Zr6C5 (C2/m)

Zr6C5 was derived from Hf6C5 (C2/m; itself made from Nb6C5 by substitution) by replacing Hf by Zr.

Method
VASP relaxed the cell in r2SCAN, with PBE PAW potentials (C, Zr_sv), a 520 eV cutoff, Gaussian smearing of 0.1 eV. That geometry also served for LDA (VASP). A copy was also relaxed with PBEsol (GPAW) and the machine-learned potential PET-OMAD-S.

Computing times, on virtual CPUs of a shared Intel Xeon server
Method | k-points | One run
r2SCAN (VASP) | 7×7×6 | not given
r2SCAN (GPAW) | 7×7×6 | 6.4 min on 8 CPUs
PBEsol (GPAW) | 7×7×6 | 3.3 min on 6 CPUs
LDA (VASP) | 7×7×6 | not given
rSCAN (VASP) | 7×7×6 | not given
PET-OMAD-S | n/a | under 1 s on 1 CPU
One run is the wall time to compute the 11-atom cell from scratch, at fixed geometry with those k-points, plus any analysis of its bands, orbitals and charges, which differs between methods.

The formation energy's elemental references include diamond-cubic C. The density of states is a broadened average over interpolated bands, and can be 20% or more from the value at the Fermi level itself.

Structure
data_Zr6C5
_symmetry_space_group_name_H-M 'C2/m'
_symmetry_Int_Tables_number 12
_cell_length_a 5.789
_cell_length_b 10.005
_cell_length_c 5.788
_cell_angle_alpha 90
_cell_angle_beta 109.58
_cell_angle_gamma 90
loop_
_atom_site_label
_atom_site_fract_x
_atom_site_fract_y
_atom_site_fract_z
C1 0 0.5 0.5
C2 0 0.3333 0
C3 0 0.1684 0.5
Zr1 0.2615 0 0.7379
Zr2 0.2597 0.1742 0.2541

Properties
Formation energy (eV/atom): r2SCAN gives −1.041, PBEsol gives −0.929, PET-OMAD-S gives −0.922
Volume per atom (Å³): r2SCAN gives 14.35, PBEsol gives 13.89, PET-OMAD-S gives 13.99
Bulk modulus (GPa): PET-OMAD-S gives 160
Density of states within 0.4 eV of E_F (states/eV per atom): r2SCAN gives 0.25, PBEsol gives 0.28, LDA gives 0.30

It has no band gap in r2SCAN, and the states at the Fermi level are mainly Zr d.

Stability
At 0 K, PET-OMAD-S finds no imaginary vibration at the zone centre.